HgCdSn2Sb4 (I-4)

This crystal was built from MgCdSn2As4 (I-4) by replacing As by Sb, then replacing Mg by Hg.

Method
Structure relaxed by r2SCAN in a DFT program. Relaxed separately: PBEsol and the machine-learned potential PET-OMat-S.

Computing times, on virtual CPUs of a shared AMD EPYC server
Method | k-points | One run
r2SCAN | 8×8×8 | 4 min on 1 CPU
PBEsol | 8×8×8 | 2.2 min on 1 CPU
HSE06 | 8×8×8 | 92 s on 16 CPUs
PET-OMat-S | n/a | under 1 s on 1 CPU
One run is the wall time to compute the 8-atom cell from scratch, at fixed geometry with those k-points, plus any analysis of its bands, orbitals and charges, which differs between methods.

The density of states is a broadened average over interpolated bands, and can be 20% or more from the value at the Fermi level itself.

Structure
The crystal is tetragonal (I-4). Its primitive cell in POSCAR format:
HgCdSn2Sb4
1.0
-3.2811 3.2811 6.4934
3.2811 -3.2811 6.4934
3.2811 3.2811 -6.4934
Hg Sb Cd Sn
1 4 1 2
Direct
0 0 0
0.6257 0.1227 0.998
0.8773 0.8753 0.503
0.1247 0.6277 0.002
0.3723 0.3743 0.497
0.25 0.75 0.5
0.5 0.5 0
0.75 0.25 0.5

Properties
Property | r2SCAN | PBEsol | PET-OMat-S
Formation energy (eV/atom) | −0.038 | 0.026 | 0.007
Volume per atom (Å³) | 34.95 | 34.26 | 36.37
Bulk modulus (GPa) | n/a | n/a | 37
Density of states at E_F (states/eV per atom) | 0.02 | 0.05 | n/a
Highest phonon at Γ (cm⁻¹) | 178 | 176 | 166

It has no band gap in r2SCAN.

Stability
At 0 K, r2SCAN finds no imaginary vibration at the zone centre.